TiN2O6F2 (P-3)

This crystal was derived from TiP2O6F2 (P-3) by replacing P by N.

Structure relaxed by HSE06+D3 in the program VASP. Also run on that structure: r2SCAN (our DFT code) and MS1 (VASP). Relaxed separately: r2SCAN+D3(BJ) (our DFT code).

Computing times, on virtual CPUs of a shared AMD EPYC server
Method | k-points | One run
HSE06+D3 (VASP) | 3×3×2 | not given
r2SCAN+D3(BJ) (our DFT code) | 6×6×4 | 21 s on 1 CPU
r2SCAN (our DFT code) | 6×6×4 | 38 s on 1 CPU
MS1 (VASP) | 6×6×4 | not given
HISS (our DFT code) | 4×4×3 | 43 s on 1 CPU
HSE06+BSE (VASP) | 6×6×4 | not given
PBEsol+DMFT (w2dynamics) | 8×8×6 | not given
One run is the wall time to compute the 11-atom cell from scratch, at fixed geometry with those k-points, plus any analysis of its bands, orbitals and charges, which differs between methods. Semilocal runs correct the energies, forces and stresses of HSE06+D3 (VASP) for a coarse k-mesh, and a single run's time leaves them out. The time of a method with +BSE in its name includes its semilocal bands and screening, but not the run whose gap it borrows. DMFT's k-points and times are for primitive cells, which can have fewer atoms, and one run covers its bands and all the iterations of its loop.

HSE06+D3 (VASP): In tests on layered crystals, this functional mostly had a layer's own lattice within 1%, but put the layers 2 to 3% too far apart. MS1 is a meta-GGA “made simple”, with one fitted parameter. MS1 typically makes a semiconductor's gap 0.6 eV too narrow. The HSE06+D3 k-mesh is coarse, which can put its gap about 0.1 eV off.

Property | Method and value
Band gap (eV) | HSE06+D3 gives 4.38, r2SCAN+D3(BJ) gives 3.00, r2SCAN gives 3.05, MS1 gives 3.25
Formation energy (eV/atom) | r2SCAN+D3(BJ) gives −0.902
Volume per atom (Å³) | HSE06+D3 gives 11.22, r2SCAN+D3(BJ) gives 11.02
Mean electronic permittivity | r2SCAN gives 3.57
Highest TO phonon at Γ (cm⁻¹) | HSE06+D3 gives 1098, r2SCAN+D3(BJ) gives 1045

In HSE06+D3 the gap is direct. Dynamical mean-field theory (PBEsol+DMFT in w2dynamics; U = 4.6 eV and J = 0.57 eV on Ti d; a static U of 12 eV on F p and 6 eV on N p and 8 eV on O p) describes the paramagnet at 600 K. Such results depend on U and J, and a gap is typically 0.6 eV off. The paramagnet is an insulator, whose states are 1% Ti d just below the gap and 87% just above. It has a gap of about 4.2 eV and no large unscreened d moment. Excitons were added by the Bethe-Salpeter equation (HSE06+BSE, in VASP), on r2SCAN bands moved rigidly to the gap of HSE06+D3. In tests, such excitons' binding energies lay 10 to 90% above those of published calculations. The ions are held still. In a polar crystal their screening weakens the real binding, at times severalfold if it is well under 1 eV. The equation's k-mesh and limited bands can put its refractive index 5% off, or 10% near the absorption edge. HSE06's gap is often 1 to 3 eV too narrow in a wide-gap crystal, and about 1 eV in a thin film, which puts the excitons too low by as much, and an index up to 15% too high. In HSE06+BSE, the lowest direct exciton's binding energy is 1.34 eV, the lowest bright exciton's energy is 3.10 eV and the mean refractive index at 589 nm is 2.09. The binding energy counts from the smallest direct gap, and that exciton is dark or weak.

At 0 K, HSE06+D3 finds no imaginary vibration at the zone centre.

The crystal is trigonal (P-3). Its primitive cell in POSCAR format:
TiN2O6F2
1.0
4.6037 0 0
-2.3019 3.987 0
0 0 6.7242
O F N Ti
6 2 2 1
Direct
0.075 0.3747 0.1674
0.925 0.6253 0.8326
0.6253 0.7004 0.1674
0.3747 0.2996 0.8326
0.2996 0.925 0.1674
0.7004 0.075 0.8326
0.3333 0.6667 0.431
0.6667 0.3333 0.569
0.3333 0.6667 0.2162
0.6667 0.3333 0.7837
0 0 0

Ti has 6 O at 1.94 Å; N has 1 F at 1.44 and 3 O at 1.32 Å.